CdMg4S2Se3 (R3m)

CdMg4S2Se3 was modelled from CdZn4S2Se3 (R3m; itself made from CdZn4Se5 by substitution) by replacing Zn by Mg.

Method
We optimised the atoms and lattice with plane-wave r2SCAN in our DFT code, keeping the symmetry. We then ran the hybrid HSE06 (VASP) on the result. For comparison we relaxed it with PBEsol (our DFT code).

Computing times, on virtual CPUs of a shared AMD EPYC server
Method | k-points | One run
r2SCAN (our DFT code) | 7×7×7 | 2.1 min on 1 CPU
PBEsol (our DFT code) | 7×7×7 | 1.7 min on 1 CPU
r2SCAN-L (VASP) | 7×7×7 | not given
r2SCAN+D3(BJ)-ATM (our DFT code) | 7×7×7 | 63 s on 1 CPU
HSE06 (VASP) | 4×4×4 | not given
DSH (our DFT code) | 4×4×4 | 1.8 min on 2 CPUs
One run is the wall time to compute the 10-atom cell from scratch, at fixed geometry with those k-points, plus any analysis of its bands, orbitals and charges, which differs between methods. One run of DSH (our DFT code) leaves out the run for its permittivity.

The formation energy's elemental references include the S8 molecule.

Structure
data_CdMg4S2Se3
_symmetry_space_group_name_H-M 'R3m'
_symmetry_Int_Tables_number 160
_cell_length_a 4.155
_cell_length_b 4.155
_cell_length_c 50.828
_cell_angle_alpha 90
_cell_angle_beta 90
_cell_angle_gamma 120
loop_
_atom_site_label
_atom_site_fract_x
_atom_site_fract_y
_atom_site_fract_z
S1 0 0 0.1493
S2 0 0 0.352
Mg1 0 0 0.599
Mg2 0 0 0.1975
Mg3 0 0 0.8015
Mg4 0 0 0.4001
Se1 0 0 0.9496
Se2 0 0 0.5484
Se3 0 0 0.7509
Cd1 0 0 0.0017

Properties
Property | r2SCAN | HSE06 | PBEsol
Band gap (eV) | 2.67 | 3.15 | 2.01
Formation energy (eV/atom) | −1.379 | n/a | −1.141
Volume per atom (Å³) | 25.33 | n/a | 25.08
Mean static permittivity | 7.0 | n/a | 7.6
Bulk modulus (GPa) | n/a | n/a | 52
Harmonic-mean electron mass (m_e) | 0.243 | n/a | 0.198

In r2SCAN the gap is direct; the valence edge is mainly S p and Se p; the conduction edge is mainly Cd s and Mg s. The hybrid DSH in our DFT code disagrees on the band gap, giving 3.98 eV.

Stability
At 0 K, r2SCAN finds no imaginary vibration at the zone centre.